Trigonal AgPdCuBi from first principles

AgPdCuBi was built from AgAuCuSn (P3m1; itself made from Ag3Sn by substitution) by replacing Sn by Bi, then replacing Au by Pd.

How was it computed?
VASP relaxed the cell in PBEsol, with PBE PAW potentials (Cu, Pd, Ag, Bi_d), a 500 eV cutoff, Gaussian smearing of 0.1 eV.

Computing times, on virtual CPUs of a shared server
Method | k-points | One run
PBEsol (VASP) | 13×13×4 | not given
r2SCAN (GPAW) | 13×13×4 | 2.1 min on 6 CPUs
One run is the wall time to compute the 4-atom cell from scratch, at fixed geometry with those k-points, plus any analysis of its bands, orbitals and charges, which differs between methods.

A machine-learned potential finds that this structure, once disturbed, distorts and gains at least 181 meV per atom. The density of states is a broadened average over interpolated bands, and can be 20% or more from the value at the Fermi level itself. The Fermi velocity is from interpolated bands, which at times puts it 10 to 20% too low.

Where are the atoms?
The crystal is trigonal (P3m1). Its primitive cell in JSON:
{"lattice_angstrom": [[3.2375, 0.0, 0.0], [-1.6188, 2.8038, 0.0], [0.0, 0.0, 8.104]], "species": ["Cu", "Ag", "Bi", "Pd"], "fractional": [[0.6667, 0.3333, 0.7329], [0.0, 0.0, 0.5099], [0.0, 0.0, 0.9988], [0.6667, 0.3333, 0.2583]]}

What is known of its stability?
In PBEsol it is unstable against its elements.

What does the calculation predict?
Property | PBEsol
Formation energy (eV/atom) | 0.215
Volume per atom (Å³) | 18.39
Density of states at E_F (states/eV per atom) | 0.37
Mean Fermi velocity (10⁵ m/s) | 7.6

It has no band gap in PBEsol. The machine-learned potential MACE-MPA-0 has no result, as it relaxes the crystal to another structure.